Relaxed structures: MgTa2O6

Films of MgTa2O6 with (100) faces were cut to different thicknesses. Each has the bulk's composition, and bare surfaces. The in-plane lattice was held at the bulk's, and all atoms relaxed.

The (100) surface of MgTa2O6 (P42/mnm), 4.7 Å film, relaxed in PBEsol (VASP):
18
Lattice="4.7283 0 0 0 9.1808 0 0 0 17.2784" pbc="T T F"
O 4.044 1.658 6.439
O 4.044 7.522 6.439
O 3.748 4.59 6.556
Mg 4.5 0 7.447
Ta 4.484 3.07 7.494
Ta 4.484 6.111 7.494
O 1.034 4.59 8.106
O 1.015 1.619 8.297
O 1.015 7.562 8.297
O 3.38 2.971 8.982
O 3.38 6.21 8.982
O 3.398 0 9.172
Ta 2.12 1.52 9.785
Mg 2.136 4.59 9.831
Ta 2.12 7.661 9.785
O 1.384 0 10.722
O 1.68 2.932 10.839
O 1.68 6.249 10.839

The (100) surface of MgTa2O6 (P42/mnm), 7.1 Å film, relaxed in PBEsol (VASP):
27
Lattice="4.7283 0 0 0 9.1808 0 0 0 19.6426" pbc="T T F"
O 4.212 1.667 6.416
O 4.212 7.513 6.416
O 3.956 4.59 6.524
Mg 0.02 0 7.362
Ta 4.621 3.061 7.509
Ta 4.621 6.12 7.509
O 1.139 4.59 8.15
O 1.138 1.668 8.331
O 1.138 7.513 8.331
O 3.394 2.995 8.938
O 3.394 6.186 8.938
O 3.353 0 8.976
Ta 2.364 1.496 9.821
Mg 2.364 4.59 9.821
Ta 2.364 7.685 9.821
O 1.376 0 10.666
O 1.334 2.995 10.704
O 1.334 6.186 10.704
O 3.591 1.668 11.312
O 3.591 7.513 11.312
O 3.589 4.59 11.492
Ta 0.108 3.061 12.133
Ta 0.108 6.12 12.133
Mg 4.708 0 12.281
O 0.772 4.59 13.119
O 0.517 1.667 13.227
O 0.517 7.513 13.227

The (100) surface of MgTa2O6 (P42/mnm), 9.5 Å film, relaxed in PBEsol (VASP):
36
Lattice="4.7283 0 0 0 9.1808 0 0 0 22.0068" pbc="T T F"
O 4.146 1.669 6.4
O 4.146 7.512 6.4
O 3.853 4.59 6.529
Mg 4.63 0 7.384
Ta 4.539 3.059 7.496
Ta 4.539 6.122 7.496
O 1.061 4.59 8.116
O 1.047 1.647 8.345
O 1.047 7.534 8.345
O 3.311 2.994 8.918
O 3.311 6.187 8.918
O 3.251 0 8.96
Ta 2.26 1.518 9.826
Mg 2.228 4.59 9.775
Ta 2.26 7.663 9.826
O 1.36 0 10.708
O 1.33 2.977 10.748
O 1.33 6.204 10.748
O 3.694 1.614 11.259
O 3.724 4.59 11.298
O 3.694 7.567 11.259
Mg 4.592 0 12.232
Ta 4.624 3.072 12.181
Ta 4.624 6.109 12.181
O 0.887 4.59 13.047
O 0.947 1.596 13.089
O 0.947 7.584 13.089
O 3.411 2.944 13.662
O 3.411 6.237 13.662
O 3.425 0 13.891
Ta 2.175 1.531 14.51
Ta 2.175 7.649 14.51
Mg 2.266 4.59 14.622
O 1.489 0 15.478
O 1.782 2.922 15.607
O 1.782 6.259 15.607
